Relaxed structures: Ba2IrNiO6

In Ba2IrNiO6, a fraction x of the Ba atoms was replaced by Sr. Every composition used one cell of 10 atoms with 2 of these sites, and the atoms and the lattice relaxed.

Ba2IrNiO6 (Fm-3m), spin-polarized, relaxed in HSE06 (our DFT code):
{"group": "Fm-3m", "cell": {"a": 8.035}, "sites": [["Ba", "8c", 0.25, 0.25, 0.25], ["Ir", "4b", 0, 0, 0.5], ["Ni", "4a", 0, 0, 0], ["O", "24e", 0, 0, 0.2605]]}

Ba2IrNiO6 (Fm-3m), spin-polarized, relaxed in LDA (Quantum ESPRESSO) (doubtful):
{"group": "Fm-3m", "cell": {"a": 7.87}, "sites": [["Ba", "8c", 0.25, 0.25, 0.25], ["Ir", "4b", 0, 0, 0.5], ["Ni", "4a", 0, 0, 0], ["O", "24e", 0, 0, 0.2518]]}

Ba2IrNiO6 (Fm-3m), spin-polarized, relaxed in vdW-DF-C09 (SIESTA):
{"group": "Fm-3m", "cell": {"a": 7.997}, "sites": [["Ba", "8c", 0.25, 0.25, 0.25], ["Ir", "4b", 0, 0, 0.5], ["Ni", "4a", 0, 0, 0], ["O", "24e", 0, 0, 0.2551]]}

BaSrIrNiO6 (F-43m), spin-polarized, relaxed in r2SCAN (our DFT code):
{"group": "F-43m", "cell": {"a": 7.944}, "sites": [["Ba", "4c", 0.25, 0.25, 0.25], ["Ir", "4b", 0, 0, 0.5], ["Ni", "4a", 0, 0, 0], ["O", "24f", 0, 0, 0.2563], ["Sr", "4d", 0.25, 0.25, 0.75]]}

BaSrIrNiO6 (F-43m), spin-polarized, relaxed in vdW-DF-C09 (SIESTA):
{"group": "F-43m", "cell": {"a": 7.91}, "sites": [["Ba", "4c", 0.25, 0.25, 0.25], ["Ir", "4b", 0, 0, 0.5], ["Ni", "4a", 0, 0, 0], ["O", "24f", 0, 0, 0.2537], ["Sr", "4d", 0.25, 0.25, 0.75]]}

Sr2IrNiO6 (Fm-3m), spin-polarized, unstable to distortion according to a learned potential, relaxed in HSE06 (our DFT code):
{"group": "Fm-3m", "cell": {"a": 7.856}, "sites": [["Ir", "4b", 0, 0, 0.5], ["Ni", "4a", 0, 0, 0], ["O", "24e", 0, 0, 0.2575], ["Sr", "8c", 0.25, 0.25, 0.25]]}

Sr2IrNiO6 (Fm-3m), spin-polarized, unstable to distortion according to a learned potential, relaxed in PBEsol (our DFT code):
{"group": "Fm-3m", "cell": {"a": 7.795}, "sites": [["Ir", "4b", 0, 0, 0.5], ["Ni", "4a", 0, 0, 0], ["O", "24e", 0, 0, 0.2528], ["Sr", "8c", 0.25, 0.25, 0.25]]}

Sr2IrNiO6 (Fm-3m), spin-polarized, unstable to distortion according to a learned potential, relaxed in r2SCAN (our DFT code):
{"group": "Fm-3m", "cell": {"a": 7.846}, "sites": [["Ir", "4b", 0, 0, 0.5], ["Ni", "4a", 0, 0, 0], ["O", "24e", 0, 0, 0.2548], ["Sr", "8c", 0.25, 0.25, 0.25]]}

Sr2IrNiO6 (Fm-3m), spin-polarized, unstable to distortion according to a learned potential, relaxed in LDA (Quantum ESPRESSO):
{"group": "Fm-3m", "cell": {"a": 7.714}, "sites": [["Ir", "4b", 0, 0, 0.5], ["Ni", "4a", 0, 0, 0], ["O", "24e", 0, 0, 0.2512], ["Sr", "8c", 0.25, 0.25, 0.25]]}
